Relaxed structures: Cs2SrCdAs2

One point defect at a time was put into Cs2SrCdAs2: As-on-Cd antisite; Ar interstitial. The perfect cell has 48 atoms. Its lattice was held, and the atoms relaxed.

Cs2SrCdAs2 (P-4m2), relaxed in HSE06:
{"group": "P-4m2", "cell": {"a": 5.022, "c": 8.605}, "sites": [["As", "2g", 0, 0.5, 0.8102], ["Cd", "1b", 0.5, 0.5, 0], ["Cs", "2g", 0, 0.5, 0.3596], ["Sr", "1a", 0, 0, 0]]}

A neutral As-on-Cd antisite in Cs2SrCdAs2 (P-4m2), 48-atom cell, spin-polarized, relaxed in HSE06:
48
Lattice="10.0444 0 8.6051 0 10.0444 8.6051 -10.0444 0 8.6051" pbc="T T T"
Cs 0.07 2.413 3.073
Cs -2.551 0.007 5.618
As -0.06 2.522 6.952
As 4.91 2.524 6.963
As 0.025 7.587 7.006
As -5.135 2.651 7.107
Sr 0.018 0.01 8.594
Sr 5.024 0.005 8.583
Cd 2.536 2.537 8.589
Sr 0.004 5.022 8.607
Sr -5.204 0.022 8.749
Cd -2.436 2.521 8.726
Cd 2.482 7.464 8.776
As -2.54 0.011 10.168
As 7.592 0.026 10.179
As 2.527 4.905 10.223
As -2.452 4.976 10.293
As 2.47 9.564 10.534
Cs 5.077 2.505 11.632
Cs -5.046 2.451 11.716
Cs -0.008 2.481 11.695
Cs -4.949 7.594 11.695
Cs 5.064 7.405 11.75
Cs -0.088 7.453 11.789
Cs -2.634 5.054 14.045
Cs 2.419 0.058 14.113
Cs 2.457 5.002 14.077
Cs 7.601 5.082 14.096
Cs 2.489 10.023 14.101
Cs -7.535 5.078 14.161
As -0.469 2.467 15.265
As 5.001 7.589 15.507
As 0.018 7.501 15.623
As -5.041 7.603 15.61
Cd -2.572 2.478 17.023
Sr 0.026 4.841 17.046
Cd 2.529 7.6 17.08
Sr 0.172 0.165 17.2
As 2.879 2.878 17.198
Sr -4.997 5.043 17.199
Sr 5.206 5.196 17.199
Cd -2.515 7.526 17.197
Cd 7.699 7.708 17.187
As 2.657 4.914 18.681
As -2.437 4.997 18.789
As 2.527 9.973 18.844
Cs 0.005 7.489 20.178
Cs -2.586 9.965 22.604

A neutral As-on-Cd antisite in Cs2SrCdAs2 (P-4m2), 48-atom cell, spin-polarized, relaxed in PBEsol:
48
Lattice="9.8799 0 8.4282 0 9.8799 8.4282 -9.8799 0 8.4282" pbc="T T T"
Cs 0.077 2.376 3.022
Cs -2.51 0.007 5.474
As -0.047 2.478 6.771
As 4.849 2.479 6.788
As 0.032 7.467 6.823
As -5.016 2.596 6.912
Sr 0.015 0.011 8.417
Sr 4.947 0.005 8.417
Cd 2.492 2.486 8.419
Sr 0.011 4.942 8.417
Cd -2.329 7.544 8.42
Cd -2.425 2.479 8.496
Cd 2.45 7.352 8.545
Sr -5.099 0.028 8.558
As 7.471 0.026 10.013
As 2.484 4.845 10.048
As -2.409 4.921 10.099
As 2.434 9.441 10.323
Cs -0.024 2.445 11.435
Cs 4.987 2.467 11.422
Cs -4.959 2.41 11.475
Cs -0.076 7.33 11.546
Cs 4.987 7.285 11.503
Cs -4.882 7.466 11.469
Cs 2.381 0.076 13.814
Cs 2.414 4.912 13.789
Cs -7.408 4.98 13.841
Cs -2.59 4.985 13.76
Cs 7.469 4.996 13.795
Cs 2.449 9.854 13.827
As -0.438 2.429 14.937
As 4.921 7.465 15.163
As 0.004 7.38 15.267
As -4.975 7.477 15.257
Cd -2.525 2.445 16.716
Sr 0.034 4.774 16.705
Sr 0.154 0.151 16.845
As 2.803 2.796 16.848
Sr -4.918 4.957 16.846
Sr 5.107 5.104 16.846
Cd -2.468 7.406 16.847
Cd 2.483 7.45 16.764
As -2.398 4.901 18.435
As 2.601 4.858 18.354
As -2.494 9.879 18.425
As 2.482 9.83 18.492
Cs 0.015 7.365 19.789
Cs -2.546 9.794 22.146

A neutral As-on-Cd antisite in Cs2SrCdAs2 (P-4m2), 48-atom cell, spin-polarized, relaxed in r2SCAN:
48
Lattice="10.0287 0 8.5742 0 10.0287 8.5742 -10.0287 0 8.5742" pbc="T T T"
Cs 0.091 2.405 3.072
Cs -2.552 0.013 5.573
As -0.058 2.518 6.912
As 4.907 2.52 6.933
As 0.023 7.58 6.968
As -5.109 2.65 7.06
Sr 0.019 0.013 8.563
Sr 5.02 0.004 8.559
Cd 2.538 2.535 8.562
Sr 0.008 5.016 8.568
Sr -5.198 0.034 8.717
Cd -2.44 2.517 8.676
Cd 2.484 7.454 8.73
As -2.537 0.007 10.136
As 7.585 0.02 10.157
As 2.524 4.903 10.193
As -2.444 4.965 10.26
As 2.464 9.54 10.502
Cs -0.009 2.472 11.649
Cs 5.071 2.499 11.62
Cs -5.032 2.441 11.692
Cs 5.069 7.386 11.713
Cs -4.95 7.575 11.673
Cs -0.096 7.429 11.764
Cs 2.446 4.994 14.009
Cs -2.638 5.063 13.988
Cs 7.58 5.072 14.027
Cs 2.41 0.083 14.054
Cs -7.525 5.069 14.08
Cs 2.478 10.012 14.053
As -0.482 2.46 15.2
As 4.975 7.58 15.442
As -5.045 7.597 15.547
As 0.012 7.487 15.564
Cd -2.569 2.479 16.973
Sr 0.038 4.827 16.984
Cd 2.522 7.582 17.028
Sr 0.172 0.166 17.138
As 2.875 2.871 17.137
Sr -4.987 5.037 17.138
Sr 5.199 5.193 17.137
Cd -2.506 7.519 17.136
Cd 7.693 7.691 17.134
As 2.655 4.917 18.639
As -2.427 4.978 18.728
As 2.523 9.964 18.789
Cs 0.015 7.472 20.128
Cs -2.595 9.932 22.509

A neutral Ar interstitial in Cs2SrCdAs2 (P-4m2), 48-atom cell, relaxed in HSE06:
{"group": "I-42m", "cell": {"a": 14.205, "c": 17.21}, "sites": [["Ar", "2a", 0, 0, 0], ["As", "8i", 0.1262, 0.1262, 0.6555], ["As", "8i", 0.1262, 0.1262, 0.1548], ["As", "16j", 0.1215, 0.3747, 0.3441], ["Cd", "4d", 0, 0.5, 0.25], ["Cd", "4e", 0, 0, 0.2454], ["Cd", "8i", 0.247, 0.247, 0.2455], ["Cs", "8i", 0.123, 0.123, 0.4277], ["Cs", "8i", 0.1466, 0.1466, 0.928], ["Cs", "16j", 0.122, 0.3761, 0.571], ["Sr", "16j", 0.0016, 0.25, 0.7514]]}

A neutral Ar interstitial in Cs2SrCdAs2 (P-4m2), 48-atom cell, relaxed in PBEsol:
{"group": "I-42m", "cell": {"a": 13.972, "c": 16.856}, "sites": [["Ar", "2a", 0, 0, 0], ["As", "8i", 0.1259, 0.1259, 0.152], ["As", "8i", 0.1262, 0.1262, 0.6535], ["As", "16j", 0.1211, 0.3746, 0.3458], ["Cd", "4d", 0, 0.5, 0.25], ["Cd", "4e", 0, 0, 0.245], ["Cd", "8i", 0.247, 0.247, 0.2455], ["Cs", "8i", 0.123, 0.123, 0.4283], ["Cs", "8i", 0.1469, 0.1469, 0.9287], ["Cs", "16j", 0.1222, 0.3761, 0.5704], ["Sr", "16j", 0.0018, 0.2498, 0.7518]]}

A neutral Ar interstitial in Cs2SrCdAs2 (P-4m2), 48-atom cell, relaxed in r2SCAN:
{"group": "I-42m", "cell": {"a": 14.183, "c": 17.148}, "sites": [["Ar", "2a", 0, 0, 0], ["As", "8i", 0.1259, 0.1259, 0.1539], ["As", "8i", 0.1264, 0.1264, 0.6548], ["As", "16j", 0.1211, 0.3747, 0.3445], ["Cd", "4d", 0, 0.5, 0.25], ["Cd", "4e", 0, 0, 0.2448], ["Cd", "8i", 0.2469, 0.2469, 0.2452], ["Cs", "8i", 0.123, 0.123, 0.4287], ["Cs", "8i", 0.1469, 0.1469, 0.929], ["Cs", "16j", 0.1222, 0.3762, 0.57], ["Sr", "16j", 0.0018, 0.2499, 0.7516]]}
